Relaxed structures: SrCd

The amount of Zr in SrCd was varied, by putting it in place of one Sr atom in cells of 54, 32 and 16 atoms. In each cell the atoms and the lattice relaxed.

SrCd (Pm-3m), relaxed in r2SCAN (VASP):
{"group": "Pm-3m", "cell": {"a": 4.041}, "sites": [["Cd", "1a", 0, 0, 0], ["Sr", "1b", 0.5, 0.5, 0.5]]}

SrCd (Pm-3m), relaxed in revTPSS (VASP):
{"group": "Pm-3m", "cell": {"a": 4.018}, "sites": [["Cd", "1a", 0, 0, 0], ["Sr", "1b", 0.5, 0.5, 0.5]]}

SrCd (Pm-3m), relaxed in WC (SIESTA):
{"group": "Pm-3m", "cell": {"a": 3.945}, "sites": [["Cd", "1a", 0, 0, 0], ["Sr", "1b", 0.5, 0.5, 0.5]]}

Zr substituting for Sr in SrCd (Pm-3m), 3.7% Zr, relaxed in r2SCAN (VASP):
{"group": "Pm-3m", "cell": {"a": 12.04}, "sites": [["Cd", "1b", 0.5, 0.5, 0.5], ["Cd", "6f", 0.1658, 0.5, 0.5], ["Cd", "8g", 0.1496, 0.1496, 0.1496], ["Cd", "12j", 0.1666, 0.1666, 0.5], ["Sr", "6e", 0, 0, 0.3353], ["Sr", "8g", 0.3311, 0.3311, 0.3311], ["Sr", "12i", 0, 0.332, 0.332], ["Zr", "1a", 0, 0, 0]]}

Zr substituting for Sr in SrCd (Pm-3m), 3.7% Zr, relaxed in PBE (Quantum ESPRESSO):
{"group": "Pm-3m", "cell": {"a": 12.138}, "sites": [["Cd", "1b", 0.5, 0.5, 0.5], ["Cd", "6f", 0.1664, 0.5, 0.5], ["Cd", "8g", 0.1496, 0.1496, 0.1496], ["Cd", "12j", 0.1666, 0.1666, 0.5], ["Sr", "6e", 0, 0, 0.3351], ["Sr", "8g", 0.3309, 0.3309, 0.3309], ["Sr", "12i", 0, 0.3317, 0.3317], ["Zr", "1a", 0, 0, 0]]}

Zr substituting for Sr in SrCd (Pm-3m), 3.7% Zr, relaxed in WC (SIESTA):
{"group": "Pm-3m", "cell": {"a": 11.772}, "sites": [["Cd", "1b", 0.5, 0.5, 0.5], ["Cd", "6f", 0.1659, 0.5, 0.5], ["Cd", "8g", 0.1499, 0.1499, 0.1499], ["Cd", "12j", 0.1666, 0.1666, 0.5], ["Sr", "6e", 0, 0, 0.336], ["Sr", "8g", 0.3307, 0.3307, 0.3307], ["Sr", "12i", 0, 0.3314, 0.3314], ["Zr", "1a", 0, 0, 0]]}

Zr substituting for Sr in SrCd (Pm-3m), 6.25% Zr, relaxed in r2SCAN (VASP):
{"group": "Fm-3m", "cell": {"a": 15.999}, "sites": [["Cd", "32f", 0.1123, 0.1123, 0.1123], ["Cd", "32f", 0.123, 0.123, 0.377], ["Sr", "4b", 0, 0, 0.5], ["Sr", "8c", 0.25, 0.25, 0.25], ["Sr", "24d", 0, 0.25, 0.25], ["Sr", "24e", 0, 0, 0.2516], ["Zr", "4a", 0, 0, 0]]}

Zr substituting for Sr in SrCd (Pm-3m), 6.25% Zr, relaxed in PBE (Quantum ESPRESSO):
{"group": "Fm-3m", "cell": {"a": 16.118}, "sites": [["Cd", "32f", 0.1133, 0.1133, 0.1133], ["Cd", "32f", 0.1237, 0.1237, 0.3763], ["Sr", "4b", 0, 0, 0.5], ["Sr", "8c", 0.25, 0.25, 0.25], ["Sr", "24d", 0, 0.25, 0.25], ["Sr", "24e", 0, 0, 0.2512], ["Zr", "4a", 0, 0, 0]]}

Zr substituting for Sr in SrCd (Pm-3m), 6.25% Zr, relaxed in WC (SIESTA):
{"group": "Fm-3m", "cell": {"a": 15.654}, "sites": [["Cd", "32f", 0.1134, 0.1134, 0.1134], ["Cd", "32f", 0.1227, 0.1227, 0.3773], ["Sr", "4b", 0, 0, 0.5], ["Sr", "8c", 0.25, 0.25, 0.25], ["Sr", "24d", 0, 0.25, 0.25], ["Sr", "24e", 0, 0, 0.2514], ["Zr", "4a", 0, 0, 0]]}

Zr substituting for Sr in SrCd (Pm-3m), 12.5% Zr, relaxed in r2SCAN (VASP):
{"group": "Pm-3m", "cell": {"a": 7.927}, "sites": [["Cd", "8g", 0.2256, 0.2256, 0.2256], ["Sr", "1b", 0.5, 0.5, 0.5], ["Sr", "3c", 0, 0.5, 0.5], ["Sr", "3d", 0, 0, 0.5], ["Zr", "1a", 0, 0, 0]]}

Zr substituting for Sr in SrCd (Pm-3m), 12.5% Zr, relaxed in PBE (Quantum ESPRESSO):
{"group": "Pm-3m", "cell": {"a": 7.98}, "sites": [["Cd", "8g", 0.2276, 0.2276, 0.2276], ["Sr", "1b", 0.5, 0.5, 0.5], ["Sr", "3c", 0, 0.5, 0.5], ["Sr", "3d", 0, 0, 0.5], ["Zr", "1a", 0, 0, 0]]}

Zr substituting for Sr in SrCd (Pm-3m), 12.5% Zr, relaxed in PBEsol (GPAW):
{"group": "Pm-3m", "cell": {"a": 7.817}, "sites": [["Cd", "8g", 0.2259, 0.2259, 0.2259], ["Sr", "1b", 0.5, 0.5, 0.5], ["Sr", "3c", 0, 0.5, 0.5], ["Sr", "3d", 0, 0, 0.5], ["Zr", "1a", 0, 0, 0]]}

Zr substituting for Sr in SrCd (Pm-3m), 12.5% Zr, relaxed in revTPSS (VASP):
{"group": "Pm-3m", "cell": {"a": 7.881}, "sites": [["Cd", "8g", 0.2256, 0.2256, 0.2256], ["Sr", "1b", 0.5, 0.5, 0.5], ["Sr", "3c", 0, 0.5, 0.5], ["Sr", "3d", 0, 0, 0.5], ["Zr", "1a", 0, 0, 0]]}

Zr substituting for Sr in SrCd (Pm-3m), 12.5% Zr, relaxed in WC (SIESTA):
{"group": "Pm-3m", "cell": {"a": 7.765}, "sites": [["Cd", "8g", 0.227, 0.227, 0.227], ["Sr", "1b", 0.5, 0.5, 0.5], ["Sr", "3c", 0, 0.5, 0.5], ["Sr", "3d", 0, 0, 0.5], ["Zr", "1a", 0, 0, 0]]}
